Relaxed structures: BaNi3

In BaNi3, every Ba atom was replaced by Ca, Sr or Eu. Each began in the structure of BaNi3, and the atoms and the lattice relaxed within its symmetry.

BaNi3 (R-3m), relaxed in PBEsol+U (VASP):
{"group": "R-3m", "cell": {"a": 4.062, "c": 15.65}, "sites": [["Ba", "3a", 0, 0, 0], ["Ni", "3b", 0, 0, 0.5], ["Ni", "6c", 0, 0, 0.1816]]}

CaNi3 (R-3m), relaxed in PBEsol (our DFT code):
{"group": "R-3m", "cell": {"a": 3.981, "c": 14.189}, "sites": [["Ca", "3a", 0, 0, 0], ["Ni", "3b", 0, 0, 0.5], ["Ni", "6c", 0, 0, 0.1885]]}

CaNi3 (R-3m), relaxed in PBEsol+U (VASP):
{"group": "R-3m", "cell": {"a": 3.98, "c": 14.184}, "sites": [["Ca", "3a", 0, 0, 0], ["Ni", "3b", 0, 0, 0.5], ["Ni", "6c", 0, 0, 0.1889]]}

CaNi3 (R-3m), relaxed in r2SCAN (our DFT code):
{"group": "R-3m", "cell": {"a": 3.993, "c": 14.363}, "sites": [["Ca", "3a", 0, 0, 0], ["Ni", "3b", 0, 0, 0.5], ["Ni", "6c", 0, 0, 0.1872]]}

CaNi3 (R-3m), relaxed in OFR2 (VASP):
{"group": "R-3m", "cell": {"a": 3.977, "c": 14.285}, "sites": [["Ca", "3a", 0, 0, 0], ["Ni", "3b", 0, 0, 0.5], ["Ni", "6c", 0, 0, 0.1883]]}

CaNi3 (R-3m), relaxed in HSE06 (our DFT code) (doubtful: the cells may be in different spin or electronic states, so their differences needn't come from the stated change):
{"group": "R-3m", "cell": {"a": 4.019, "c": 14.162}, "sites": [["Ca", "3a", 0, 0, 0], ["Ni", "3b", 0, 0, 0.5], ["Ni", "6c", 0, 0, 0.1891]]}

SrNi3 (R-3m), relaxed in PBEsol+U (VASP):
{"group": "R-3m", "cell": {"a": 4.016, "c": 15.109}, "sites": [["Ni", "3b", 0, 0, 0.5], ["Ni", "6c", 0, 0, 0.1857], ["Sr", "3a", 0, 0, 0]]}

SrNi3 (R-3m), relaxed in r2SCAN (our DFT code):
{"group": "R-3m", "cell": {"a": 4.032, "c": 15.304}, "sites": [["Ni", "3b", 0, 0, 0.5], ["Ni", "6c", 0, 0, 0.1843], ["Sr", "3a", 0, 0, 0]]}

SrNi3 (R-3m), relaxed in OFR2 (VASP):
{"group": "R-3m", "cell": {"a": 4.016, "c": 15.22}, "sites": [["Ni", "3b", 0, 0, 0.5], ["Ni", "6c", 0, 0, 0.1852], ["Sr", "3a", 0, 0, 0]]}

SrNi3 (R-3m), relaxed in HSE06 (our DFT code) (doubtful: the cells may be in different spin or electronic states, so their differences needn't come from the stated change):
{"group": "R-3m", "cell": {"a": 4.06, "c": 15.049}, "sites": [["Ni", "3b", 0, 0, 0.5], ["Ni", "6c", 0, 0, 0.1857], ["Sr", "3a", 0, 0, 0]]}

EuNi3 (R-3m), spin-polarized, relaxed in PBEsol+U (VASP):
{"group": "R-3m", "cell": {"a": 4.002, "c": 14.725}, "sites": [["Eu", "3a", 0, 0, 0], ["Ni", "3b", 0, 0, 0.5], ["Ni", "6c", 0, 0, 0.1878]]}

EuNi3 (R-3m), spin-polarized, relaxed in r2SCAN (our DFT code):
{"group": "R-3m", "cell": {"a": 4.022, "c": 14.517}, "sites": [["Eu", "3a", 0, 0, 0], ["Ni", "3b", 0, 0, 0.5], ["Ni", "6c", 0, 0, 0.1894]]}

EuNi3 (R-3m), spin-polarized, relaxed in HSE06 (our DFT code) (doubtful):
{"group": "R-3m", "cell": {"a": 4.075, "c": 14.856}, "sites": [["Eu", "3a", 0, 0, 0], ["Ni", "3b", 0, 0, 0.5], ["Ni", "6c", 0, 0, 0.1896]]}
